Computed properties of LuScO3 (R3m)

LuScO3 was modelled from InAlO3 (R3m; itself made from Al2O3 by substitution) by replacing Al by Sc, then replacing In by Lu.

Structure relaxed by PBEsol in the program VASP. Also run on that structure: the hybrid HSE06 (VASP). Relaxed separately: the machine-learned potential MACE-MPA-0.

Computing times, on virtual CPUs of a shared server
Method | k-points | One run
PBEsol (VASP) | 9×9×9 | 85 s on 1 CPU
mBJ (VASP) | 9×9×9 | 4.5 min on 1 CPU
HSE06 (VASP) | 5×5×5 | 14 min on 8 CPUs
MACE-MPA-0 | n/a | under 1 s on 1 CPU
One run is the wall time to compute the 5-atom cell from scratch, at fixed geometry with those k-points, plus any analysis of its bands, orbitals and charges, which differs between methods.

The HSE06 k-mesh misses a band edge, which was reached by a step of 0.32 eV along the PBEsol bands. PBEsol (VASP): With the Lu_3 pseudopotential, Lu's bonds to O and F come out up to about 1% shorter than in all-electron runs with the same functional, and volumes up to 4% smaller. In PBEsol, the conduction edge lies off the points of symmetry and was only roughly located, which at times puts the electron mass 10% or more off.

The crystal is trigonal (R3m). Its primitive cell in JSON:
{"lattice_angstrom": [[-3.4748, 0.0, 0.0], [1.7374, -3.0092, 0.0], [1.7374, 1.0031, 6.1148]], "species": ["O", "O", "O", "Sc", "Lu"], "fractional": [[0.9278, 0.9639, 0.8918], [0.8378, 0.4189, 0.2567], [0.3863, 0.1932, 0.5795], [0.6152, 0.3076, 0.9228], [0.6269, 0.8134, 0.4403]]}

Lu has 7 O at 2.18 to 2.76 Å; Sc has 5 O at 2.02 to 2.10 Å.

Property | Method and value
Band gap (eV) | PBEsol gives 3.03, HSE06 gives 4.75
Formation energy (eV/atom) | PBEsol gives −3.666, MACE-MPA-0 gives −3.714
Volume per atom (Å³) | PBEsol gives 12.79, MACE-MPA-0 gives 13.26
Mean static permittivity | PBEsol gives 17.2
Bulk modulus (GPa) | PBEsol gives 170, MACE-MPA-0 gives 153
Harmonic-mean electron mass (m_e) | PBEsol gives 0.889

In PBEsol the gap is indirect; the valence edge is mainly O p; the conduction edge is mainly Sc d.

At 0 K, PBEsol finds no imaginary vibration at the zone centre.